Relaxed structures: La2Pd4InAl

In La2Pd4InAl, one In atom in 4 was replaced by Cd or Sn. All runs used one cell of 32 atoms, in which the atoms and the lattice relaxed.

Cd substituting for In in La2Pd4InAl (P-3m1), 1 in 4, relaxed in r2SCAN (VASP):
{"group": "P-3m1", "cell": {"a": 9.106, "c": 9.545}, "sites": [["Al", "1b", 0, 0, 0.5], ["Al", "3f", 0, 0.5, 0.5], ["Cd", "1a", 0, 0, 0], ["In", "3e", 0, 0.5, 0], ["La", "2d", "1/3", "2/3", 0.748], ["La", "6i", 0.166, 0.332, 0.252], ["Pd", "2d", "1/3", "2/3", 0.0817], ["Pd", "2d", "1/3", "2/3", 0.4333], ["Pd", "6i", 0.1669, 0.3337, 0.5647], ["Pd", "6i", 0.1677, 0.3355, 0.9223]]}

Cd substituting for In in La2Pd4InAl (P-3m1), 1 in 4, relaxed in PBEsol (VASP):
{"group": "P-3m1", "cell": {"a": 9.037, "c": 9.354}, "sites": [["Al", "1b", 0, 0, 0.5], ["Al", "3f", 0, 0.5, 0.5], ["Cd", "1a", 0, 0, 0], ["In", "3e", 0, 0.5, 0], ["La", "2d", "1/3", "2/3", 0.7483], ["La", "6i", 0.1659, 0.3318, 0.2514], ["Pd", "2d", "1/3", "2/3", 0.0829], ["Pd", "2d", "1/3", "2/3", 0.4304], ["Pd", "6i", 0.1668, 0.3337, 0.5675], ["Pd", "6i", 0.1676, 0.3352, 0.9204]]}

Sn substituting for In in La2Pd4InAl (P-3m1), 1 in 4, relaxed in r2SCAN (VASP):
{"group": "P-3m1", "cell": {"a": 9.093, "c": 9.609}, "sites": [["Al", "1b", 0, 0, 0.5], ["Al", "3f", 0, 0.5, 0.5], ["In", "3e", 0, 0.5, 0], ["La", "2d", "1/3", "2/3", 0.747], ["La", "6i", 0.1662, 0.3323, 0.2526], ["Pd", "2d", "1/3", "2/3", 0.0741], ["Pd", "2d", "1/3", "2/3", 0.4353], ["Pd", "6i", 0.1664, 0.3329, 0.9219], ["Pd", "6i", 0.1666, 0.3333, 0.5648], ["Sn", "1a", 0, 0, 0]]}

Sn substituting for In in La2Pd4InAl (P-3m1), 1 in 4, relaxed in PBEsol (VASP):
{"group": "P-3m1", "cell": {"a": 9.027, "c": 9.41}, "sites": [["Al", "1b", 0, 0, 0.5], ["Al", "3f", 0, 0.5, 0.5], ["In", "3e", 0, 0.5, 0], ["La", "2d", "1/3", "2/3", 0.7475], ["La", "6i", 0.1664, 0.3328, 0.2522], ["Pd", "2d", "1/3", "2/3", 0.0764], ["Pd", "2d", "1/3", "2/3", 0.4326], ["Pd", "6i", 0.1663, 0.3326, 0.9199], ["Pd", "6i", 0.1666, 0.3333, 0.5679], ["Sn", "1a", 0, 0, 0]]}
